Relaxed structures: Mo3Al

In Mo3Al, one Mo atom in 24 was replaced by Ti, Cr or Re. All runs used one cell of 32 atoms, in which the atoms and the lattice relaxed.

Ti substituting for Mo in Mo3Al (Pm-3n), 1 in 24, relaxed in r2SCAN:
{"group": "I-4m2", "cell": {"a": 9.903, "c": 9.885}, "sites": [["Al", "8i", 0, 0.2504, 0.6254], ["Al", "8i", 0, 0.2505, 0.1254], ["Mo", "2a", 0, 0, 0], ["Mo", "2b", 0, 0, 0.5], ["Mo", "2d", 0, 0.5, 0.75], ["Mo", "4e", 0, 0, 0.2503], ["Mo", "4f", 0, 0.5, 0.0003], ["Mo", "16j", 0.1248, 0.2499, 0.8751], ["Mo", "16j", 0.1251, 0.2498, 0.3756], ["Ti", "2c", 0, 0.5, 0.25]]}

Ti substituting for Mo in Mo3Al (Pm-3n), 1 in 24, relaxed in PBEsol:
{"group": "I-4m2", "cell": {"a": 9.851, "c": 9.835}, "sites": [["Al", "8i", 0, 0.2505, 0.6253], ["Al", "8i", 0, 0.2506, 0.1254], ["Mo", "2a", 0, 0, 0], ["Mo", "2b", 0, 0, 0.5], ["Mo", "2d", 0, 0.5, 0.75], ["Mo", "4e", 0, 0, 0.2503], ["Mo", "4f", 0, 0.5, 0.0008], ["Mo", "16j", 0.1248, 0.2499, 0.8751], ["Mo", "16j", 0.1251, 0.2497, 0.3755], ["Ti", "2c", 0, 0.5, 0.25]]}

Ti substituting for Mo in Mo3Al (Pm-3n), 1 in 24, relaxed in HSE06:
{"group": "I-4m2", "cell": {"a": 9.852, "c": 9.831}, "sites": [["Al", "8i", 0, 0.2504, 0.6254], ["Al", "8i", 0, 0.2506, 0.1255], ["Mo", "2a", 0, 0, 0], ["Mo", "2b", 0, 0, 0.5], ["Mo", "2d", 0, 0.5, 0.75], ["Mo", "4e", 0, 0, 0.2503], ["Mo", "4f", 0, 0.5, 0.0002], ["Mo", "16j", 0.1248, 0.2499, 0.8751], ["Mo", "16j", 0.1251, 0.2498, 0.3756], ["Ti", "2c", 0, 0.5, 0.25]]}

Cr substituting for Mo in Mo3Al (Pm-3n), 1 in 24, relaxed in r2SCAN:
{"group": "I-4m2", "cell": {"a": 9.873, "c": 9.852}, "sites": [["Al", "8i", 0, 0.2505, 0.6251], ["Al", "8i", 0, 0.2525, 0.1267], ["Cr", "2c", 0, 0.5, 0.25], ["Mo", "2a", 0, 0, 0], ["Mo", "2b", 0, 0, 0.5], ["Mo", "2d", 0, 0.5, 0.75], ["Mo", "4e", 0, 0, 0.2496], ["Mo", "4f", 0, 0.5, 0.0048], ["Mo", "16j", 0.1248, 0.2499, 0.8756], ["Mo", "16j", 0.1248, 0.2508, 0.3749]]}

Cr substituting for Mo in Mo3Al (Pm-3n), 1 in 24, relaxed in PBEsol:
{"group": "I-4m2", "cell": {"a": 9.824, "c": 9.794}, "sites": [["Al", "8i", 0, 0.2505, 0.6251], ["Al", "8i", 0, 0.2524, 0.1267], ["Cr", "2c", 0, 0.5, 0.25], ["Mo", "2a", 0, 0, 0], ["Mo", "2b", 0, 0, 0.5], ["Mo", "2d", 0, 0.5, 0.75], ["Mo", "4e", 0, 0, 0.2496], ["Mo", "4f", 0, 0.5, 0.0048], ["Mo", "16j", 0.1249, 0.2499, 0.8756], ["Mo", "16j", 0.1249, 0.2508, 0.3748]]}

Cr substituting for Mo in Mo3Al (Pm-3n), 1 in 24, relaxed in HSE06:
{"group": "I-4m2", "cell": {"a": 9.819, "c": 9.802}, "sites": [["Al", "8i", 0, 0.2506, 0.6253], ["Al", "8i", 0, 0.2527, 0.1269], ["Cr", "2c", 0, 0.5, 0.25], ["Mo", "2a", 0, 0, 0], ["Mo", "2b", 0, 0, 0.5], ["Mo", "2d", 0, 0.5, 0.75], ["Mo", "4e", 0, 0, 0.2496], ["Mo", "4f", 0, 0.5, 0.0051], ["Mo", "16j", 0.1248, 0.2508, 0.375], ["Mo", "16j", 0.1248, 0.2498, 0.8756]]}

Re substituting for Mo in Mo3Al (Pm-3n), 1 in 24, relaxed in r2SCAN:
{"group": "I-4m2", "cell": {"a": 9.876, "c": 9.901}, "sites": [["Al", "8i", 0, 0.2497, 0.625], ["Al", "8i", 0, 0.2509, 0.1253], ["Mo", "2a", 0, 0, 0], ["Mo", "2b", 0, 0, 0.5], ["Mo", "2d", 0, 0.5, 0.75], ["Mo", "4e", 0, 0, 0.2497], ["Mo", "4f", 0, 0.5, 0.5009], ["Mo", "16j", 0.1249, 0.2499, 0.8752], ["Mo", "16j", 0.1249, 0.2506, 0.3748], ["Re", "2c", 0, 0.5, 0.25]]}

Re substituting for Mo in Mo3Al (Pm-3n), 1 in 24, relaxed in PBEsol:
{"group": "I-4m2", "cell": {"a": 9.826, "c": 9.85}, "sites": [["Al", "8i", 0, 0.2496, 0.625], ["Al", "8i", 0, 0.2507, 0.1252], ["Mo", "2a", 0, 0, 0], ["Mo", "2b", 0, 0, 0.5], ["Mo", "2d", 0, 0.5, 0.75], ["Mo", "4e", 0, 0, 0.2497], ["Mo", "4f", 0, 0.5, 0.5011], ["Mo", "16j", 0.1249, 0.2499, 0.8751], ["Mo", "16j", 0.125, 0.2507, 0.3748], ["Re", "2c", 0, 0.5, 0.25]]}

Re substituting for Mo in Mo3Al (Pm-3n), 1 in 24, relaxed in HSE06:
{"group": "I-4m2", "cell": {"a": 9.824, "c": 9.852}, "sites": [["Al", "8i", 0, 0.2497, 0.625], ["Al", "8i", 0, 0.2507, 0.1253], ["Mo", "2a", 0, 0, 0], ["Mo", "2b", 0, 0, 0.5], ["Mo", "2d", 0, 0.5, 0.75], ["Mo", "4e", 0, 0, 0.2497], ["Mo", "4f", 0, 0.5, 0.501], ["Mo", "16j", 0.1248, 0.2499, 0.8752], ["Mo", "16j", 0.125, 0.2505, 0.3748], ["Re", "2c", 0, 0.5, 0.25]]}
